Ag2CoMnF7 (Imma)

The starting structure is that of Na2NiCrF7 (Imma), with Cr replaced by Mn, Na replaced by Ag, and Ni replaced by Co.

Method
VASP relaxed the atoms and the lattice in PBE+U, with PBE PAW potentials (F, Mn_pv, Co, Ag), a 520 eV cutoff, Gaussian smearing of 0.05 eV, U = 3.9 eV on Mn d, U = 3.32 eV on Co d and 4×4×4 k-points along the computed cell's own vectors. r2SCAN was run once at that geometry, with no U, from the same starting spins. The spins are collinear and spin–orbit coupling is left out, so no moment has an orbital part. An atom's moment is the part within a sphere round it, so the atoms' moments needn't add up to the cell's. In a test, such moments on V to Ni lay typically 0.2 to 0.4 μB from measured ordered moments. In a test, a search of spin orders like the one below ended with antiparallel spins for three in four known antiferromagnets, and with parallel ones for seven in eight ferromagnets.

Computing times, on virtual CPUs of a shared Intel Xeon server
Method | k-points | Work | Runs | Total CPU time
PBE+U (VASP) | 4×4×4 | 1 cell of 22 atoms, relaxed | 26 | 45 h
r2SCAN (VASP) | 4×4×4 | 1 cell of 22 atoms, fixed geometry | 1 | 12 h
A total includes any relaxation, mostly from another method's geometry, and further runs for band edges, spin states, other properties or references, whose cells and meshes can differ.

The PBE+U formation energy is against the pure elements, each relaxed by the same method but with no U on Mn or Co. It includes the fitted corrections of Wang et al. (2021) that the Materials Project uses: −0.462 eV for each F, −1.668 eV for each Mn and −1.638 eV for each Co. In a test on known compounds, such values lay typically 0.05 eV per atom from measured enthalpies, and over 0.18 in one case of ten. It doesn't show whether the crystal is stable against other compounds.

Results
Net spin moment of the 22-atom cell: PBE+U gives 14.00 μB, r2SCAN gives 14.00 μB
Formation energy: PBE+U gives −2.105 eV/atom
Volume: PBE+U gives 14.14 Å³ per atom

In PBE+U the state given has parallel spins, and a gap at the computed k-points. Its spins started with sizes of 5 μB on Mn and 4 μB on Co. The crystal was first relaxed from a start with parallel spins, and two other patterns of signs were then tried at that geometry. The first state is the one given. The nearest other had antiparallel spins that don't cancel, with a net moment of 6.00 μB for this cell, and lay within 1 meV per atom of Co or Mn of it, above or below. So small a difference leaves the true order open. The same was done from low starting moments on Co, which ended 65 meV per atom higher, with up to 0.2 μB on Co. The relaxation kept the symmetry of the atoms and their starting spins. Any distortions of under 0.02 Å were then averaged out.

Structure
The crystal is orthorhombic (Imma). Its 22-atom cell in JSON:
{"lattice_angstrom": [[-3.7227, 5.3033, 3.9391], [3.7227, -5.3033, 3.9391], [3.7227, 5.3033, -3.9391]], "species": ["F", "F", "F", "F", "F", "F", "F", "F", "F", "F", "F", "F", "F", "F", "Mn", "Mn", "Co", "Co", "Ag", "Ag", "Ag", "Ag"], "fractional": [[0.835, 0.735, 0.1], [0.5938, 0.8438, 0.75], [0.4652, 0.7608, 0.0733], [0.5348, 0.2392, 0.9267], [0.1875, 0.3919, 0.4267], [0.8125, 0.6081, 0.5733], [0.135, 0.735, 0.4], [0.165, 0.265, 0.9], [0.4062, 0.1562, 0.25], [0.1875, 0.7608, 0.7956], [0.8125, 0.2392, 0.2044], [0.4652, 0.3919, 0.7044], [0.865, 0.265, 0.6], [0.5348, 0.6081, 0.2956], [0.0, 0.5, 0.5], [0.5, 0.5, 0.0], [0.5, 0.5, 0.5], [0.5, 0.0, 0.0], [0.5, 0.0, 0.5], [0.0, 0.0, 0.0], [0.0, 0.0, 0.5], [0.0, 0.5, 0.0]]}

Spin moments in μB, in the same order of atoms:
PBE+U: 0.04 0.05 0.01 0.01 0.01 0.01 0.04 0.04 0.05 0.01 0.01 0.01 0.04 0.01 3.90 3.90 2.78 2.78 0.00 0.00 0.00 0.00
r2SCAN: 0.05 0.06 0.03 0.03 0.03 0.03 0.05 0.05 0.06 0.03 0.03 0.03 0.05 0.03 3.83 3.83 2.73 2.73 0.00 0.00 0.00 0.00